Relaxed structures: SnSiO4

The outermost plane of O on both faces of a (100) film of SnSiO4 was replaced by S or Se. The film has 24 atoms in its cell. They relaxed, at the in-plane lattice that an earlier step gave it.

A (100) film of SnSiO4, about 9 Å thick (on the ordered crystal's own axes), relaxed in PBE (VASP):
24
Lattice="4.5256 0 0 0 5.9742 0 0 0 21.6205" pbc="T T F"
O 4.096 0.175 6.397
O 3.507 3.518 6.53
Sn 4.432 1.918 7.397
Si 4.119 4.834 7.382
O 0.846 3.832 8.03
O 1.203 0.734 8.324
O 3.208 5.265 8.746
O 3.214 2.051 9.021
Si 2.209 0.75 9.709
Sn 2.13 3.767 9.657
O 1.295 5.422 10.549
O 1.419 2.088 10.579
O 3.682 3.886 11.042
O 3.558 0.552 11.072
Si 4.472 5.224 11.911
Sn 4.393 2.208 11.963
O 0.952 3.923 12.599
O 0.945 0.709 12.875
O 3.466 5.24 13.296
O 3.109 2.142 13.59
Si 1.856 1.14 14.239
Sn 2.169 4.056 14.223
O 1.244 2.456 15.09
O 1.833 5.799 15.223

A (100) film of SnSiO4, about 9 Å thick (on the ordered crystal's own axes), with S for the outermost O, relaxed in PBE (VASP):
24
Lattice="4.5256 0 0 0 5.9742 0 0 0 21.8268" pbc="T T F"
S 2.589 3.108 5.926
S 4.211 5.874 5.998
Sn 0.304 2.198 6.863
Si 0.062 5.433 8.002
O 0.695 3.919 8.291
O 1.027 0.721 8.476
O 3.182 5.428 8.918
O 3.149 2.035 8.956
Sn 2.259 3.704 9.714
Si 2.312 0.768 9.839
O 1.356 5.373 10.625
O 1.482 2.07 10.704
O 3.745 3.904 11.123
O 3.619 0.602 11.202
Si 0.049 5.206 11.988
Sn 4.522 2.271 12.113
O 0.92 0.547 12.909
O 0.886 3.939 12.871
O 3.29 5.253 13.35
O 2.958 2.056 13.536
Si 2.325 0.542 13.824
Sn 2.567 3.776 14.964
S 1.948 0.1 15.829
S 0.326 2.866 15.901

A (100) film of SnSiO4, about 9 Å thick (on the ordered crystal's own axes), with Se for the outermost O, relaxed in PBE (VASP):
24
Lattice="4.5256 0 0 0 5.9742 0 0 0 21.8268" pbc="T T F"
Se 3.444 3.562 5.344
Se 3.954 5.895 5.809
Sn 1.281 2.276 6.668
Si 4.433 5.442 8.014
O 0.673 3.971 8.155
O 0.837 0.678 8.558
O 2.828 2.067 8.847
O 3.02 5.408 8.893
Sn 2.052 3.721 9.739
Si 2.105 0.775 9.821
O 1.195 5.351 10.7
O 1.333 2.078 10.757
O 3.458 0.623 11.127
O 3.596 3.896 11.07
Si 4.367 5.2 12.006
Sn 4.315 2.254 12.088
O 0.757 0.566 12.933
O 0.565 3.907 12.98
O 3.1 5.296 13.269
O 2.936 2.003 13.672
Si 2.17 0.532 13.812
Sn 3.543 3.698 15.159
Se 1.692 0.079 16.018
Se 1.181 2.413 16.482
